Computed properties of MnSb4 (Fmmm)

MnSb4 was derived from MnSn4 (I4/mmm) by replacing Sn by Sb.

How was it computed?
VASP relaxed the cell in PBEsol, with PBE PAW potentials (Mn_pv, Sb), a 500 eV cutoff, Gaussian smearing of 0.1 eV. That geometry also served for MVS (VASP). A copy was also relaxed with r2SCAN (VASP).

Computing times, on virtual CPUs of a shared Intel Xeon server
Method | k-points | One run
PBEsol (VASP) | 5×5×5 | not given
MVS (VASP) | 5×5×5 | not given
r2SCAN (VASP) | 5×5×5 | not given
PBEsol+DMFT (w2dynamics) | 8×8×8 | 7.5 min on 8 CPUs
One run is the wall time to compute the 10-atom cell from scratch, at fixed geometry with those k-points, plus any analysis of its bands, orbitals and charges, which differs between methods. DMFT's k-points and times are for primitive cells, which can have fewer atoms, and one run covers its bands and all the iterations of its loop.

The formation energy's elemental references include antiferromagnetic fcc Mn. MVS is the meta-GGA “made very simple”, a forerunner of SCAN. The density of states is a broadened average over interpolated bands, and can be 20% or more from the value at the Fermi level itself. Bulk MnSb4 was computed with one antiparallel order, which can lower its symmetry. At its relaxed geometry under PBEsol, the parallel order ends about 40 meV per magnetic atom higher, and no other order was tried.

What does the calculation predict?
Formation energy (eV/atom): PBEsol gives 0.116, r2SCAN gives 0.064
Volume per atom (Å³): PBEsol gives 25.96, r2SCAN gives 27.37
Density of states within 0.4 eV of E_F (states/eV per atom): PBEsol gives 0.67, MVS gives 0.50, r2SCAN gives 0.50

It has no band gap in PBEsol, and the states at the Fermi level are mainly Mn d and Sb p. Dynamical mean-field theory (PBEsol+DMFT in w2dynamics; U = 6 eV and J = 0.76 eV on Mn d; a static U of 2 eV on Sb p) describes the paramagnet at 600 K. Such results depend on U and J, and some true Mott insulators stay metals. The paramagnet is a bad metal, in which d electrons of Mn scatter too strongly to form quasiparticles, so it has no mass enhancement. It has unscreened d moments of up to 2.8 μB.

What is known of its stability?
The machine-learned potential MACE-MPA-0 relaxes the crystal into a higher symmetry, or very nearly so. In PBEsol it is unstable against its elements.

Where are the atoms?
The crystal is orthorhombic, Fmmm (No. 69), with a = 6.305 Å, b = 6.393 Å, c = 12.882 Å. Its sites are Mn 4a (0, 0, 0); Sb 16j (1/4, 1/4, 0.1232).